Relaxed structures: CaTiGe2O7

In CaTiGe2O7, every Ca atom was replaced by Mg or Pb. Each began in the structure of CaTiGe2O7, and the atoms and the lattice relaxed within its symmetry.

MgTiGe2O7 (C2), unstable to distortion according to a learned potential, relaxed in PBEsol (VASP):
{"group": "C2", "cell": {"a": 6.562, "b": 8.28, "c": 4.855, "beta": 103.74}, "sites": [["Ge", "4c", 0.2255, 0.2719, 0.4135], ["Mg", "2a", 0, 0.9855, 0], ["O", "2b", 0, 0.1914, 0.5], ["O", "4c", 0.0859, 0.7947, 0.2652], ["O", "4c", 0.1726, 0.4591, 0.2417], ["O", "4c", 0.2487, 0.6222, 0.8343], ["Ti", "2a", 0, 0.6015, 0]]}

MgTiGe2O7 (C2), unstable to distortion according to a learned potential, relaxed in r2SCAN (VASP):
{"group": "C2", "cell": {"a": 6.59, "b": 8.267, "c": 4.856, "beta": 104.05}, "sites": [["Ge", "4c", 0.2231, 0.2712, 0.4132], ["Mg", "2a", 0, 0.9852, 0], ["O", "2b", 0, 0.1909, 0.5], ["O", "4c", 0.0886, 0.7951, 0.2659], ["O", "4c", 0.171, 0.4586, 0.2438], ["O", "4c", 0.2493, 0.6229, 0.835], ["Ti", "2a", 0, 0.6025, 0]]}

PbTiGe2O7 (C2), relaxed in PBEsol (VASP):
{"group": "C2", "cell": {"a": 7.069, "b": 8.482, "c": 4.786, "beta": 98.92}, "sites": [["Ge", "4c", 0.2216, 0.2773, 0.4329], ["O", "2b", 0, 0.1923, 0.5], ["O", "4c", 0.1234, 0.7856, 0.2485], ["O", "4c", 0.1685, 0.4485, 0.2256], ["O", "4c", 0.1945, 0.6276, 0.7731], ["Pb", "2a", 0, 0.0096, 0], ["Ti", "2a", 0, 0.5944, 0]]}

PbTiGe2O7 (C2), relaxed in r2SCAN (VASP):
{"group": "C2", "cell": {"a": 7.091, "b": 8.469, "c": 4.798, "beta": 98.86}, "sites": [["Ge", "4c", 0.2211, 0.277, 0.4335], ["O", "2b", 0, 0.1937, 0.5], ["O", "4c", 0.126, 0.7857, 0.2482], ["O", "4c", 0.1686, 0.4474, 0.2256], ["O", "4c", 0.1929, 0.6278, 0.77], ["Pb", "2a", 0, 0.01, 0], ["Ti", "2a", 0, 0.5948, 0]]}

PbTiGe2O7 (C2), held on the lattice of CaTiGe2O7, relaxed in HSE06 (VASP):
{"group": "C2", "cell": {"a": 6.865, "b": 8.464, "c": 4.777, "beta": 100.73}, "sites": [["Ge", "4c", 0.2218, 0.2766, 0.4285], ["O", "2b", 0, 0.1944, 0.5], ["O", "4c", 0.1256, 0.7856, 0.2444], ["O", "4c", 0.1732, 0.4478, 0.2249], ["O", "4c", 0.1898, 0.6273, 0.7665], ["Pb", "2a", 0, 0.0084, 0], ["Ti", "2a", 0, 0.5965, 0]]}

PbTiGe2O7 (C2), held on the lattice of CaTiGe2O7, relaxed in PBEsol (VASP):
{"group": "C2", "cell": {"a": 6.851, "b": 8.446, "c": 4.782, "beta": 100.38}, "sites": [["Ge", "4c", 0.2245, 0.2775, 0.4319], ["O", "2b", 0, 0.1922, 0.5], ["O", "4c", 0.1244, 0.7871, 0.2387], ["O", "4c", 0.1772, 0.4486, 0.2226], ["O", "4c", 0.188, 0.6234, 0.7595], ["Pb", "2a", 0, 0.0131, 0], ["Ti", "2a", 0, 0.5956, 0]]}

PbTiGe2O7 (C2), held on the lattice of CaTiGe2O7, relaxed in r2SCAN (VASP):
{"group": "C2", "cell": {"a": 6.885, "b": 8.452, "c": 4.781, "beta": 100.34}, "sites": [["Ge", "4c", 0.2233, 0.2771, 0.4318], ["O", "2b", 0, 0.1935, 0.5], ["O", "4c", 0.1265, 0.7869, 0.2393], ["O", "4c", 0.1764, 0.4476, 0.2231], ["O", "4c", 0.1874, 0.6242, 0.7582], ["Pb", "2a", 0, 0.0127, 0], ["Ti", "2a", 0, 0.5964, 0]]}
